Relaxed structures: Hg3Zn2SeTe4

Films of Hg3Zn2SeTe4 with (010) faces were cut to different thicknesses. Each has the bulk's composition, and bare surfaces. Indices refer to the conventional cell of the ordered crystal (Imm2). On the tetragonal axes of the simpler crystal in which Se and Te aren't told apart, (010) is of the type {100}. The in-plane lattice was held at the bulk's, and all atoms relaxed.

Hg3Zn2SeTe4 (Imm2), relaxed in HSE06:
{"group": "Imm2", "cell": {"a": 4.454, "b": 4.468, "c": 31.595}, "sites": [["Hg", "2a", 0, 0, 0.2059], ["Hg", "2a", 0, 0, 0.3945], ["Hg", "2a", 0, 0, 0.5971], ["Se", "2b", 0, 0.5, 0.3463], ["Te", "2b", 0, 0.5, 0.1516], ["Te", "2b", 0, 0.5, 0.5425], ["Te", "2b", 0, 0.5, 0.7606], ["Te", "2b", 0, 0.5, 0.949], ["Zn", "2a", 0, 0, 0.8068], ["Zn", "2a", 0, 0, 0.9956]]}

The (010) surface of Hg3Zn2SeTe4 (Imm2), 4.4 Å film, relaxed in HSE06:
20
Lattice="4.4539 0 0 0 31.5964 0 0 0 15.2131" pbc="T T F"
Te 0 4.479 6.112
Te 0 17.01 6.161
Te 0 23.646 6.285
Te 0 29.94 6.266
Se 0 10.711 6.507
Zn 2.227 15.983 7.138
Hg 2.227 3.262 7.234
Hg 2.227 28.625 7.245
Zn 2.227 9.83 7.274
Hg 2.227 22.396 7.365
Hg 0 6.597 7.848
Zn 0 25.628 7.939
Hg 0 12.826 7.969
Hg 0 19.06 7.979
Zn 0 0.184 8.076
Se 2.227 26.509 8.706
Te 2.227 7.848 8.928
Te 2.227 14.142 8.947
Te 2.227 1.212 9.052
Te 2.227 20.278 9.101

The (010) surface of Hg3Zn2SeTe4 (Imm2), 4.4 Å film, relaxed in PBEsol:
20
Lattice="4.4071 0 0 0 31.2979 0 0 0 15.2131" pbc="T T F"
Te 0 4.433 6.113
Te 0 16.83 6.155
Te 0 23.441 6.283
Te 0 29.665 6.26
Se 0 10.608 6.485
Zn 2.204 15.829 7.148
Hg 2.204 3.22 7.249
Zn 2.204 9.747 7.277
Hg 2.204 28.352 7.258
Hg 2.204 22.189 7.375
Hg 0 6.541 7.839
Zn 0 25.395 7.936
Hg 0 12.703 7.955
Hg 0 18.869 7.964
Zn 0 0.18 8.065
Se 2.204 26.257 8.729
Te 2.204 7.792 8.93
Te 2.204 14.016 8.953
Te 2.204 1.181 9.058
Te 2.204 20.082 9.101

The (010) surface of Hg3Zn2SeTe4 (Imm2), 4.4 Å film, relaxed in r2SCAN:
20
Lattice="4.4428 0 0 0 31.6182 0 0 0 15.2131" pbc="T T F"
Te 0 4.482 6.102
Te 0 17.001 6.158
Te 0 23.68 6.278
Te 0 29.973 6.266
Se 0 10.702 6.505
Zn 2.221 15.995 7.145
Hg 2.221 3.26 7.248
Zn 2.221 9.84 7.283
Hg 2.221 28.644 7.261
Hg 2.221 22.418 7.379
Hg 0 6.609 7.834
Zn 0 25.649 7.93
Hg 0 12.835 7.952
Hg 0 19.069 7.965
Zn 0 0.186 8.068
Se 2.221 26.511 8.708
Te 2.221 7.871 8.935
Te 2.221 14.164 8.947
Te 2.221 1.192 9.056
Te 2.221 20.291 9.112

The (010) surface of Hg3Zn2SeTe4 (Imm2), 6.6 Å film, relaxed in HSE06:
30
Lattice="4.4539 0 0 0 31.5964 0 0 0 17.4263" pbc="T T F"
Te 0 4.827 6.215
Te 0 17.126 6.242
Te 0 23.991 6.341
Se 0 10.895 6.401
Te 0 30.017 6.361
Hg 2.227 3.369 6.921
Zn 2.227 9.896 6.938
Zn 2.227 15.925 6.923
Hg 2.227 22.504 6.976
Hg 2.227 28.553 7.026
Te 2.227 1.241 8.713
Hg 0 6.147 8.713
Te 2.227 7.968 8.713
Hg 0 12.224 8.713
Te 2.227 14.018 8.713
Hg 0 18.507 8.713
Te 2.227 20.33 8.713
Zn 0 25.198 8.713
Se 2.227 26.532 8.713
Zn 0 31.273 8.713
Hg 2.227 28.553 10.4
Hg 2.227 3.369 10.505
Zn 2.227 9.896 10.488
Zn 2.227 15.925 10.503
Hg 2.227 22.504 10.45
Se 0 10.895 11.025
Te 0 23.991 11.085
Te 0 30.017 11.065
Te 0 4.827 11.212
Te 0 17.126 11.184

The (010) surface of Hg3Zn2SeTe4 (Imm2), 6.6 Å film, relaxed in PBEsol:
30
Lattice="4.4071 0 0 0 31.2979 0 0 0 17.4263" pbc="T T F"
Te 0 4.806 6.223
Te 0 16.946 6.246
Se 0 10.804 6.394
Te 0 23.78 6.359
Te 0 29.758 6.379
Hg 2.204 3.352 6.968
Zn 2.204 9.826 6.978
Zn 2.204 15.773 6.966
Hg 2.204 22.291 7.03
Hg 2.204 28.292 7.077
Te 2.204 1.21 8.713
Hg 0 6.085 8.713
Te 2.204 7.899 8.713
Hg 0 12.076 8.713
Te 2.204 13.868 8.713
Hg 0 18.282 8.713
Te 2.204 20.099 8.713
Zn 0 24.943 8.713
Se 2.204 26.248 8.713
Zn 0 30.972 8.713
Hg 2.204 28.292 10.35
Zn 2.204 9.826 10.448
Hg 2.204 22.291 10.396
Hg 2.204 3.352 10.459
Zn 2.204 15.773 10.46
Se 0 10.804 11.032
Te 0 29.758 11.047
Te 0 23.78 11.067
Te 0 4.806 11.204
Te 0 16.946 11.18

The (010) surface of Hg3Zn2SeTe4 (Imm2), 6.6 Å film, relaxed in r2SCAN:
30
Lattice="4.4428 0 0 0 31.6182 0 0 0 17.4263" pbc="T T F"
Te 0 4.849 6.202
Te 0 17.106 6.229
Te 0 24.029 6.35
Se 0 10.898 6.388
Te 0 30.056 6.369
Hg 2.221 3.385 6.947
Zn 2.221 15.933 6.944
Zn 2.221 9.922 6.958
Hg 2.221 22.528 7.012
Hg 2.221 28.577 7.055
Te 2.221 1.23 8.713
Hg 0 6.141 8.713
Te 2.221 7.995 8.713
Hg 0 12.207 8.713
Te 2.221 14.028 8.713
Hg 0 18.468 8.713
Te 2.221 20.319 8.713
Zn 0 25.211 8.713
Se 2.221 26.526 8.713
Zn 0 31.293 8.713
Hg 2.221 22.528 10.414
Hg 2.221 28.577 10.372
Hg 2.221 3.385 10.479
Zn 2.221 9.922 10.468
Zn 2.221 15.933 10.482
Se 0 10.898 11.039
Te 0 24.029 11.077
Te 0 30.056 11.057
Te 0 4.849 11.224
Te 0 17.106 11.197

The (010) surface of Hg3Zn2SeTe4 (Imm2), 8.9 Å film, relaxed in HSE06:
40
Lattice="4.4539 0 0 0 31.5964 0 0 0 19.6394" pbc="T T F"
Te 0 4.726 6.04
Te 0 17.086 6.198
Te 0 24.01 6.327
Te 0 29.912 6.29
Se 0 10.898 6.372
Hg 2.227 3.356 6.963
Zn 2.227 9.954 7.015
Zn 2.227 15.983 7.053
Hg 2.227 22.595 7.14
Hg 2.227 28.556 7.184
Hg 0 6.322 8.299
Hg 0 18.774 8.41
Zn 0 31.4 8.449
Hg 0 12.421 8.513
Zn 0 25.321 8.599
Te 2.227 1.284 8.762
Te 2.227 8.015 8.76
Te 2.227 14.121 8.873
Te 2.227 20.452 8.871
Se 2.227 26.577 8.87
Te 0 4.654 10.769
Se 0 10.778 10.769
Te 0 29.919 10.766
Te 0 17.082 10.877
Te 0 23.814 10.879
Zn 2.227 9.523 11.04
Hg 2.227 28.219 11.127
Hg 2.227 2.976 11.229
Zn 2.227 15.602 11.19
Hg 2.227 22.12 11.34
Hg 0 6.796 12.499
Hg 0 12.758 12.455
Zn 0 0.185 12.586
Zn 0 25.752 12.625
Hg 0 19.154 12.677
Te 2.227 8.211 13.312
Te 2.227 14.114 13.349
Se 2.227 26.696 13.268
Te 2.227 1.287 13.441
Te 2.227 20.525 13.599

The (010) surface of Hg3Zn2SeTe4 (Imm2), 8.9 Å film, relaxed in PBEsol:
40
Lattice="4.4071 0 0 0 31.2979 0 0 0 19.6394" pbc="T T F"
Te 0 4.702 6.065
Te 0 16.915 6.216
Te 0 23.807 6.344
Te 0 29.648 6.318
Se 0 10.805 6.389
Hg 2.204 3.341 7.011
Zn 2.204 9.885 7.071
Zn 2.204 15.843 7.097
Hg 2.204 22.394 7.189
Hg 2.204 28.294 7.239
Hg 0 6.249 8.344
Hg 0 18.556 8.449
Hg 0 12.288 8.547
Zn 0 31.089 8.473
Zn 0 25.065 8.612
Te 2.204 1.254 8.776
Te 2.204 7.948 8.785
Te 2.204 13.994 8.896
Te 2.204 20.248 8.887
Se 2.204 26.3 8.884
Te 0 29.643 10.744
Te 0 4.599 10.752
Se 0 10.651 10.755
Te 0 16.903 10.864
Te 0 23.597 10.854
Zn 2.204 9.416 11.028
Hg 2.204 27.937 11.092
Hg 2.204 2.907 11.19
Zn 2.204 15.44 11.166
Hg 2.204 21.898 11.295
Hg 0 12.645 12.4
Zn 0 0.194 12.542
Hg 0 6.745 12.45
Hg 0 18.99 12.628
Zn 0 25.534 12.569
Se 2.204 26.454 13.25
Te 2.204 8.158 13.295
Te 2.204 13.999 13.321
Te 2.204 1.266 13.423
Te 2.204 20.351 13.575

The (010) surface of Hg3Zn2SeTe4 (Imm2), 8.9 Å film, relaxed in r2SCAN:
40
Lattice="4.4428 0 0 0 31.6182 0 0 0 19.6394" pbc="T T F"
Te 0 4.729 6.021
Te 0 17.054 6.192
Te 0 24.047 6.332
Te 0 29.949 6.293
Se 0 10.887 6.372
Hg 2.221 3.362 6.997
Zn 2.221 9.973 7.047
Zn 2.221 15.988 7.081
Hg 2.221 22.626 7.188
Hg 2.221 28.586 7.215
Hg 0 6.342 8.264
Hg 0 18.781 8.378
Zn 0 31.423 8.444
Hg 0 12.423 8.511
Zn 0 25.343 8.593
Te 2.221 1.269 8.774
Te 2.221 8.036 8.778
Te 2.221 14.136 8.892
Te 2.221 20.458 8.893
Se 2.221 26.578 8.875
Te 0 4.649 10.746
Te 0 29.945 10.747
Se 0 10.769 10.765
Te 0 17.078 10.865
Te 0 23.846 10.861
Zn 2.221 9.534 11.047
Hg 2.221 28.232 11.128
Zn 2.221 15.614 11.195
Hg 2.221 2.972 11.261
Hg 2.221 22.151 11.375
Hg 0 12.776 12.425
Hg 0 6.817 12.452
Zn 0 0.179 12.559
Hg 0 19.172 12.642
Zn 0 25.782 12.593
Te 2.221 8.238 13.307
Te 2.221 14.14 13.346
Se 2.221 26.696 13.267
Te 2.221 1.245 13.448
Te 2.221 20.538 13.618
